Relaxed structures: MnCoPt6

One point defect at a time was put into MnCoPt6: Co vacancy; Pt vacancy (next to 4 Mn and 8 Pt); Co-on-Pt antisite (next to 4 Co and 8 Pt). The perfect cell has 32 atoms. Its lattice was held, and the atoms relaxed.

A neutral Co vacancy in MnCoPt6 (P4/mmm), 32-atom cell, spin-polarized, not the ground state, relaxed in r2SCAN:
{"group": "I4/mmm", "cell": {"a": 7.765, "c": 15.652}, "sites": [["Co", "2b", 0, 0, 0.5], ["Co", "4c", 0, 0.5, 0], ["Mn", "4d", 0, 0.5, 0.25], ["Mn", "4e", 0, 0, 0.2494], ["Pt", "8f", 0.25, 0.25, 0.25], ["Pt", "8h", 0.2487, 0.2487, 0], ["Pt", "16n", 0, 0.2488, 0.1224], ["Pt", "16n", 0, 0.2508, 0.3771]]}

A neutral Co vacancy in MnCoPt6 (P4/mmm), 32-atom cell, spin-polarized, not the ground state, relaxed in PBEsol:
{"group": "I4/mmm", "cell": {"a": 7.701, "c": 15.465}, "sites": [["Co", "2b", 0, 0, 0.5], ["Co", "4c", 0, 0.5, 0], ["Mn", "4d", 0, 0.5, 0.25], ["Mn", "4e", 0, 0, 0.2492], ["Pt", "8f", 0.25, 0.25, 0.25], ["Pt", "8h", 0.2494, 0.2494, 0], ["Pt", "16n", 0, 0.2493, 0.1227], ["Pt", "16n", 0, 0.2502, 0.3765]]}

A neutral Pt vacancy (next to 4 Mn and 8 Pt) in MnCoPt6 (P4/mmm), 32-atom cell, spin-polarized, not the ground state, relaxed in r2SCAN:
{"group": "I4/mmm", "cell": {"a": 7.765, "c": 15.652}, "sites": [["Co", "8f", 0.25, 0.25, 0.25], ["Mn", "8h", 0.2418, 0.2418, 0.5], ["Pt", "2a", 0, 0, 0], ["Pt", "4c", 0, 0.5, 0], ["Pt", "4d", 0, 0.5, 0.25], ["Pt", "4e", 0, 0, 0.2498], ["Pt", "16n", 0, 0.2465, 0.3735], ["Pt", "16n", 0, 0.251, 0.1259]]}

A neutral Pt vacancy (next to 4 Mn and 8 Pt) in MnCoPt6 (P4/mmm), 32-atom cell, spin-polarized, not the ground state, relaxed in PBEsol:
{"group": "I4/mmm", "cell": {"a": 7.701, "c": 15.465}, "sites": [["Co", "8f", 0.25, 0.25, 0.25], ["Mn", "8h", 0.2425, 0.2425, 0], ["Pt", "2b", 0, 0, 0.5], ["Pt", "4c", 0, 0.5, 0], ["Pt", "4d", 0, 0.5, 0.25], ["Pt", "4e", 0, 0, 0.2497], ["Pt", "16n", 0, 0.2466, 0.1253], ["Pt", "16n", 0, 0.2509, 0.3738]]}

A neutral Co-on-Pt antisite (next to 4 Co and 8 Pt) in MnCoPt6 (P4/mmm), 32-atom cell, spin-polarized, not the ground state, relaxed in r2SCAN:
{"group": "I4/mmm", "cell": {"a": 7.765, "c": 15.652}, "sites": [["Co", "2b", 0, 0, 0.5], ["Co", "8h", 0.2454, 0.2454, 0.5], ["Mn", "8f", 0.25, 0.25, 0.25], ["Pt", "2a", 0, 0, 0], ["Pt", "4c", 0, 0.5, 0], ["Pt", "4d", 0, 0.5, 0.25], ["Pt", "4e", 0, 0, 0.2504], ["Pt", "16n", 0, 0.2473, 0.3794], ["Pt", "16n", 0, 0.2506, 0.123]]}

A neutral Co-on-Pt antisite (next to 4 Co and 8 Pt) in MnCoPt6 (P4/mmm), 32-atom cell, spin-polarized, not the ground state, relaxed in PBEsol:
{"group": "I4/mmm", "cell": {"a": 7.701, "c": 15.465}, "sites": [["Co", "2b", 0, 0, 0.5], ["Co", "8h", 0.2454, 0.2454, 0.5], ["Mn", "8f", 0.25, 0.25, 0.25], ["Pt", "2a", 0, 0, 0], ["Pt", "4c", 0, 0.5, 0], ["Pt", "4d", 0, 0.5, 0.25], ["Pt", "4e", 0, 0, 0.2504], ["Pt", "16n", 0, 0.247, 0.3793], ["Pt", "16n", 0, 0.2507, 0.1234]]}
